Relaxed structures: WMo2SnS8

In WMo2SnS8, one S atom in 24 (site 1 of 4) was replaced by N, Se or Br. All runs used one cell of 36 atoms, in which the atoms and the lattice relaxed.

WMo2SnS8 (P-6m2), relaxed in r2SCAN+D3(BJ)-ATM:
{"group": "P-6m2", "cell": {"a": 3.275, "c": 24.825}, "sites": [["Mo", "2h", "1/3", "2/3", 0.2489], ["S", "2h", "1/3", "2/3", 0.0615], ["S", "2h", "1/3", "2/3", 0.4338], ["S", "2i", "2/3", "1/3", 0.1876], ["S", "2i", "2/3", "1/3", 0.3102], ["Sn", "1f", "2/3", "1/3", 0.5], ["W", "1e", "2/3", "1/3", 0]]}

WMo2SnS8 (P-6m2), relaxed in HSE06+D3(BJ):
{"group": "P-6m2", "cell": {"a": 3.219, "c": 23.695}, "sites": [["Mo", "2h", "1/3", "2/3", 0.2489], ["S", "2h", "1/3", "2/3", 0.0645], ["S", "2h", "1/3", "2/3", 0.4308], ["S", "2i", "2/3", "1/3", 0.185], ["S", "2i", "2/3", "1/3", 0.3129], ["Sn", "1f", "2/3", "1/3", 0.5], ["W", "1e", "2/3", "1/3", 0]]}

N substituting for S (site 1 of 4) in WMo2SnS8 (P-6m2), 1 in 24, relaxed in r2SCAN+D3(BJ):
{"group": "P31m", "cell": {"a": 5.649, "c": 24.52}, "sites": [["Mo", "1a", 0, 0, 0.2482], ["Mo", "1a", 0, 0, 0.7519], ["Mo", "2b", "1/3", "2/3", 0.248], ["Mo", "2b", "1/3", "2/3", 0.7517], ["N", "1a", 0, 0, 0.0432], ["S", "1a", 0, 0, 0.4327], ["S", "1a", 0, 0, 0.567], ["S", "1a", 0, 0, 0.9344], ["S", "2b", "1/3", "2/3", 0.0648], ["S", "2b", "1/3", "2/3", 0.4327], ["S", "2b", "1/3", "2/3", 0.5671], ["S", "2b", "1/3", "2/3", 0.943], ["S", "3c", 0, 0.666, 0.814], ["S", "3c", 0, 0.6665, 0.3102], ["S", "3c", 0, 0.6669, 0.6896], ["S", "3c", 0, 0.6673, 0.1858], ["Sn", "3c", 0, 0.6667, 0.4999], ["W", "3c", 0, 0.6869, 0.0032]]}

N substituting for S (site 1 of 4) in WMo2SnS8 (P-6m2), 1 in 24, relaxed in rVV10:
{"group": "P31m", "cell": {"a": 5.737, "c": 24.584}, "sites": [["Mo", "1a", 0, 0, 0.2482], ["Mo", "1a", 0, 0, 0.7519], ["Mo", "2b", "1/3", "2/3", 0.248], ["Mo", "2b", "1/3", "2/3", 0.7517], ["N", "1a", 0, 0, 0.0434], ["S", "1a", 0, 0, 0.4314], ["S", "1a", 0, 0, 0.5684], ["S", "1a", 0, 0, 0.9335], ["S", "2b", "1/3", "2/3", 0.0656], ["S", "2b", "1/3", "2/3", 0.4314], ["S", "2b", "1/3", "2/3", 0.5684], ["S", "2b", "1/3", "2/3", 0.9423], ["S", "3c", 0, 0.666, 0.8147], ["S", "3c", 0, 0.6665, 0.311], ["S", "3c", 0, 0.6669, 0.6889], ["S", "3c", 0, 0.6673, 0.1852], ["Sn", "3c", 0, 0.6667, 0.4999], ["W", "3c", 0, 0.6868, 0.0033]]}

N substituting for S (site 1 of 4) in WMo2SnS8 (P-6m2), 1 in 24, relaxed in r2SCAN+D3(BJ)-ATM:
{"group": "P31m", "cell": {"a": 5.655, "c": 24.774}, "sites": [["Mo", "1a", 0, 0, 0.2482], ["Mo", "1a", 0, 0, 0.7518], ["Mo", "2b", "1/3", "2/3", 0.248], ["Mo", "2b", "1/3", "2/3", 0.7517], ["N", "1a", 0, 0, 0.0426], ["S", "1a", 0, 0, 0.4334], ["S", "1a", 0, 0, 0.5663], ["S", "1a", 0, 0, 0.935], ["S", "2b", "1/3", "2/3", 0.0642], ["S", "2b", "1/3", "2/3", 0.4334], ["S", "2b", "1/3", "2/3", 0.5664], ["S", "2b", "1/3", "2/3", 0.9437], ["S", "3c", 0, 0.6661, 0.8133], ["S", "3c", 0, 0.6665, 0.3096], ["S", "3c", 0, 0.6669, 0.6902], ["S", "3c", 0, 0.6672, 0.1865], ["Sn", "3c", 0, 0.6667, 0.4999], ["W", "3c", 0, 0.6869, 0.0032]]}

Se substituting for S (site 1 of 4) in WMo2SnS8 (P-6m2), 1 in 24, relaxed in r2SCAN+D3(BJ):
{"group": "P31m", "cell": {"a": 5.676, "c": 24.643}, "sites": [["Mo", "1a", 0, 0, 0.2499], ["Mo", "1a", 0, 0, 0.7506], ["Mo", "2b", "1/3", "2/3", 0.25], ["Mo", "2b", "1/3", "2/3", 0.7506], ["S", "1a", 0, 0, 0.4336], ["S", "1a", 0, 0, 0.5671], ["S", "1a", 0, 0, 0.9377], ["S", "2b", "1/3", "2/3", 0.0602], ["S", "2b", "1/3", "2/3", 0.4336], ["S", "2b", "1/3", "2/3", 0.5671], ["S", "2b", "1/3", "2/3", 0.936], ["S", "3c", 0, 0.6661, 0.1883], ["S", "3c", 0, 0.6666, 0.6889], ["S", "3c", 0, 0.6668, 0.8123], ["S", "3c", 0, 0.6668, 0.3117], ["Se", "1a", 0, 0, 0.0663], ["Sn", "3c", 0, 0.6667, 0.5004], ["W", "3c", 0, 0.6624, 0.9983]]}

Se substituting for S (site 1 of 4) in WMo2SnS8 (P-6m2), 1 in 24, relaxed in rVV10:
{"group": "P31m", "cell": {"a": 5.767, "c": 24.701}, "sites": [["Mo", "1a", 0, 0, 0.2501], ["Mo", "1a", 0, 0, 0.7505], ["Mo", "2b", "1/3", "2/3", 0.2502], ["Mo", "2b", "1/3", "2/3", 0.7505], ["S", "1a", 0, 0, 0.4324], ["S", "1a", 0, 0, 0.5683], ["S", "1a", 0, 0, 0.937], ["S", "2b", "1/3", "2/3", 0.0608], ["S", "2b", "1/3", "2/3", 0.4324], ["S", "2b", "1/3", "2/3", 0.5683], ["S", "2b", "1/3", "2/3", 0.9351], ["S", "3c", 0, 0.6661, 0.1878], ["S", "3c", 0, 0.6666, 0.6881], ["S", "3c", 0, 0.6668, 0.8129], ["S", "3c", 0, 0.6668, 0.3126], ["Se", "1a", 0, 0, 0.0674], ["Sn", "3c", 0, 0.6667, 0.5004], ["W", "3c", 0, 0.6621, 0.9981]]}

Se substituting for S (site 1 of 4) in WMo2SnS8 (P-6m2), 1 in 24, relaxed in r2SCAN+D3(BJ)-ATM:
{"group": "P31m", "cell": {"a": 5.683, "c": 24.891}, "sites": [["Mo", "1a", 0, 0, 0.2501], ["Mo", "1a", 0, 0, 0.7504], ["Mo", "2b", "1/3", "2/3", 0.2502], ["Mo", "2b", "1/3", "2/3", 0.7505], ["S", "1a", 0, 0, 0.4343], ["S", "1a", 0, 0, 0.5664], ["S", "1a", 0, 0, 0.9383], ["S", "2b", "1/3", "2/3", 0.0595], ["S", "2b", "1/3", "2/3", 0.4343], ["S", "2b", "1/3", "2/3", 0.5664], ["S", "2b", "1/3", "2/3", 0.9366], ["S", "3c", 0, 0.6662, 0.189], ["S", "3c", 0, 0.6666, 0.6894], ["S", "3c", 0, 0.6668, 0.8116], ["S", "3c", 0, 0.6668, 0.3112], ["Se", "1a", 0, 0, 0.0657], ["Sn", "3c", 0, 0.6667, 0.5004], ["W", "3c", 0, 0.6624, 0.9983]]}

Se substituting for S (site 1 of 4) in WMo2SnS8 (P-6m2), 1 in 24, relaxed in HSE06+D3(BJ):
{"group": "P31m", "cell": {"a": 5.584, "c": 23.775}, "sites": [["Mo", "1a", 0, 0, 0.2499], ["Mo", "1a", 0, 0, 0.7504], ["Mo", "2b", "1/3", "2/3", 0.2501], ["Mo", "2b", "1/3", "2/3", 0.7505], ["S", "1a", 0, 0, 0.4314], ["S", "1a", 0, 0, 0.5693], ["S", "1a", 0, 0, 0.9354], ["S", "2b", "1/3", "2/3", 0.0627], ["S", "2b", "1/3", "2/3", 0.4313], ["S", "2b", "1/3", "2/3", 0.5692], ["S", "2b", "1/3", "2/3", 0.9339], ["S", "3c", 0, 0.6659, 0.1863], ["S", "3c", 0, 0.6666, 0.6867], ["S", "3c", 0, 0.6668, 0.8142], ["S", "3c", 0, 0.6669, 0.3138], ["Se", "1a", 0, 0, 0.0689], ["Sn", "3c", 0, 0.6667, 0.5003], ["W", "3c", 0, 0.6627, 0.9984]]}

Br substituting for S (site 1 of 4) in WMo2SnS8 (P-6m2), 1 in 24, relaxed in r2SCAN+D3(BJ):
{"group": "P31m", "cell": {"a": 5.69, "c": 24.609}, "sites": [["Br", "1a", 0, 0, 0.0692], ["Mo", "1a", 0, 0, 0.2497], ["Mo", "1a", 0, 0, 0.7508], ["Mo", "2b", "1/3", "2/3", 0.2498], ["Mo", "2b", "1/3", "2/3", 0.7509], ["S", "1a", 0, 0, 0.4334], ["S", "1a", 0, 0, 0.5671], ["S", "1a", 0, 0, 0.9404], ["S", "2b", "1/3", "2/3", 0.0604], ["S", "2b", "1/3", "2/3", 0.4334], ["S", "2b", "1/3", "2/3", 0.567], ["S", "2b", "1/3", "2/3", 0.9346], ["S", "3c", 0, 0.666, 0.1882], ["S", "3c", 0, 0.6666, 0.6892], ["S", "3c", 0, 0.6667, 0.3114], ["S", "3c", 0, 0.6669, 0.8125], ["Sn", "3c", 0, 0.6667, 0.5002], ["W", "3c", 0, 0.65, 0.9977]]}

Br substituting for S (site 1 of 4) in WMo2SnS8 (P-6m2), 1 in 24, relaxed in rVV10:
{"group": "P31m", "cell": {"a": 5.777, "c": 24.693}, "sites": [["Br", "1a", 0, 0, 0.0705], ["Mo", "1a", 0, 0, 0.2501], ["Mo", "1a", 0, 0, 0.7505], ["Mo", "2b", "1/3", "2/3", 0.2502], ["Mo", "2b", "1/3", "2/3", 0.7505], ["S", "1a", 0, 0, 0.4322], ["S", "1a", 0, 0, 0.5683], ["S", "1a", 0, 0, 0.9398], ["S", "2b", "1/3", "2/3", 0.0611], ["S", "2b", "1/3", "2/3", 0.4322], ["S", "2b", "1/3", "2/3", 0.5683], ["S", "2b", "1/3", "2/3", 0.9333], ["S", "3c", 0, 0.666, 0.188], ["S", "3c", 0, 0.6666, 0.6881], ["S", "3c", 0, 0.6667, 0.3126], ["S", "3c", 0, 0.667, 0.8128], ["Sn", "3c", 0, 0.6667, 0.5003], ["W", "3c", 0, 0.6484, 0.9974]]}

Br substituting for S (site 1 of 4) in WMo2SnS8 (P-6m2), 1 in 24, relaxed in r2SCAN+D3(BJ)-ATM:
{"group": "P31m", "cell": {"a": 5.701, "c": 24.823}, "sites": [["Br", "1a", 0, 0, 0.0686], ["Mo", "1a", 0, 0, 0.2495], ["Mo", "1a", 0, 0, 0.7509], ["Mo", "2b", "1/3", "2/3", 0.2496], ["Mo", "2b", "1/3", "2/3", 0.751], ["S", "1a", 0, 0, 0.4339], ["S", "1a", 0, 0, 0.5664], ["S", "1a", 0, 0, 0.9411], ["S", "2b", "1/3", "2/3", 0.0596], ["S", "2b", "1/3", "2/3", 0.4339], ["S", "2b", "1/3", "2/3", 0.5664], ["S", "2b", "1/3", "2/3", 0.9355], ["S", "3c", 0, 0.6661, 0.1886], ["S", "3c", 0, 0.6666, 0.6898], ["S", "3c", 0, 0.6667, 0.3106], ["S", "3c", 0, 0.6669, 0.812], ["Sn", "3c", 0, "2/3", 0.5002], ["W", "3c", 0, 0.6513, 0.9979]]}
